Monoclinic TaNbGe2Si2 from first principles

TaNbGe2Si2 was built from TaMoGe2Si2 (C2/m; itself made from MoSi2 by substitution) by replacing Mo by Nb.

We optimised the atoms and lattice with plane-wave r2SCAN in our DFT code, keeping the symmetry. For comparison we relaxed it with the hybrid HSE06 (our DFT code).

Computing times, on virtual CPUs of a shared Intel Xeon server
Method | k-points | One run
r2SCAN (our DFT code) | 13×13×7 | 3.1 min on 1 CPU
r2SCAN+SOC (our DFT code) | 13×13×7 | 1.9 min on 4 CPUs
HSE06 (our DFT code) | 11×11×6 | 78 s on 8 CPUs
PBEsol+DMFT (w2dynamics) | 10×10×6 | not given
One run is the wall time to compute the 6-atom cell from scratch, at fixed geometry with those k-points, plus any analysis of its bands, orbitals and charges, which differs between methods. DMFT's k-points and times are for primitive cells, which can have fewer atoms, and one run covers its bands and all the iterations of its loop.

The plasma energy is the unscreened one, from the bands' slopes on the Fermi surface, which was sampled on a fine grid of its own, and not on the k-mesh. It is not the plasmon's energy, which is shifted by transitions between bands. Among metals that have been measured, Drude fits to optical data mostly come within 10% of such values for simple and noble metals. They are up to about 40% lower for transition metals and their compounds, and lower still for strongly correlated ones. The mean over directions is a root mean square. Spin-orbit coupling can matter with Ta: in tests on metals with 5d elements, it lowered the plasma energy by 5% typically and 17% at most. The resistivity is only the part that phonons cause in a perfect, ordered crystal, by the Boltzmann equation with harmonic phonons and no thermal expansion. In tests, half of 74 compounds measured 1.1 to 2 times r2SCAN's value, or 1.2 to 2.1 times PBEsol's, in part from their defects. A quarter measured more, carbides often several times as much, and a few about a third less than was computed. Spin-orbit coupling is left out, and can matter with Ta: in tests with Ta, W, Re, Ir and Pt, leaving it out put the resistivity 4 to 36% low. The mean over directions is the inverse of the mean conductivity, and is near a polycrystal's value. HSE06 tends to make a metal's bands too wide and its moments too large, so a GGA is often nearer to measurement.

data_TaNbGe2Si2
_symmetry_space_group_name_H-M 'C2/m'
_symmetry_Int_Tables_number 12
_cell_length_a 8.959
_cell_length_b 3.329
_cell_length_c 6.659
_cell_angle_alpha 90
_cell_angle_beta 111.74
_cell_angle_gamma 90
loop_
_atom_site_label
_atom_site_fract_x
_atom_site_fract_y
_atom_site_fract_z
Si1 0.3339 0 0.1616
Ge1 0.6661 0 0.3293
Nb1 0 0 0.5
Ta1 0 0 0

At 0 K, r2SCAN finds no imaginary vibration in a supercell of 192 atoms.

Property | Method and value
Formation energy (eV/atom) | r2SCAN gives −0.279, HSE06 gives −0.356
Volume per atom (Å³) | r2SCAN gives 15.37, HSE06 gives 15.27
Resistivity from phonons at 300 K (mean over directions), in μΩ cm | r2SCAN gives 11.7
Drude plasma energy (mean over directions), in eV | r2SCAN gives 5.50

It has no band gap in r2SCAN, and the states at the Fermi level are mainly Nb d and Ta d. It has none in HSE06 either. SOGGA in the program VASP disagrees on the formation energy, giving −0.504 eV/atom. Local-orbital optB88-vdW in the program CP2K disagrees on the formation energy, giving −0.142 eV/atom. Dynamical mean-field theory (PBEsol+DMFT in w2dynamics; U = 3 eV and J = 0.48 eV on Nb d) describes the paramagnet at 600 K. Such results depend on U and J. The paramagnet is a Fermi liquid. It has a mass enhancement of 1.0 and no large unscreened d moment.